Computed properties of TaPd7 (Fm-3m)

This crystal was built from TaIr7 (Fm-3m) by replacing Ir by Pd.

Structure relaxed by r2SCAN in the program VASP. Also run on that structure: the hybrid HSE06 (VASP). Relaxed separately: PBEsol (VASP) and the machine-learned potential PET-MAD-S 1.6.

Computing times, on virtual CPUs of a shared Intel Xeon server
Method | k-points | One run
r2SCAN (VASP) | 8×8×8 | not given
r2SCAN (GPAW) | 8×8×8 | 3.1 min on 8 CPUs
PBEsol (VASP) | 8×8×8 | not given
MS2 (VASP) | 8×8×8 | not given
MS-B86bl (VASP) | 8×8×8 | not given
HSE06 (VASP) | 6×6×6 | not given
PET-MAD-S 1.6 | n/a | under 1 s on 1 CPU
PBEsol+DMFT (w2dynamics) | 12×12×12 | not given
One run is the wall time to compute the 8-atom cell from scratch, at fixed geometry with those k-points, plus any analysis of its bands, orbitals and charges, which differs between methods. HSE06 (VASP) takes its exact exchange from every second k-point along each axis. DMFT's k-points and times are for primitive cells, which can have fewer atoms, and one run covers its bands and all the iterations of its loop.

HSE06 tends to make a metal's bands too wide and its moments too large, so a GGA is often nearer to measurement. The density of states is a broadened average over interpolated bands, and can be 20% or more from the value at the Fermi level itself.

The crystal is cubic (Fm-3m). Its primitive cell in POSCAR format:
TaPd7
1.0
0 3.9259 3.9259
3.9259 0 3.9259
3.9259 3.9259 0
Ta Pd
1 7
Direct
0 0 0
0.5 0.5 0.5
0.5 0 0
0.5 0 0.5
0 0.5 0.5
0 0.5 0
0.5 0.5 0
0 0 0.5

Formation energy (eV/atom): r2SCAN gives −0.257, PBEsol gives −0.274, PET-MAD-S 1.6 gives −0.285
Volume per atom (Å³): r2SCAN gives 15.13, PBEsol gives 14.74, PET-MAD-S 1.6 gives 15.15
Bulk modulus (GPa): PET-MAD-S 1.6 gives 183
Density of states at E_F (states/eV per atom): r2SCAN gives 0.74, HSE06 gives 0.32, PBEsol gives 0.80

It has no band gap in r2SCAN, and the states at the Fermi level are mainly Pd d. It has none in HSE06 either. Dynamical mean-field theory (PBEsol+DMFT in w2dynamics; U = 5.1 eV and J = 0.7 eV on Pd d) describes the paramagnet at 600 K. Such results depend on U and J. The paramagnet is a Fermi liquid. It has a mass enhancement of 1.1 and no large unscreened d moment.

At 0 K, PET-MAD-S 1.6 finds no imaginary vibration in a supercell of 64 atoms.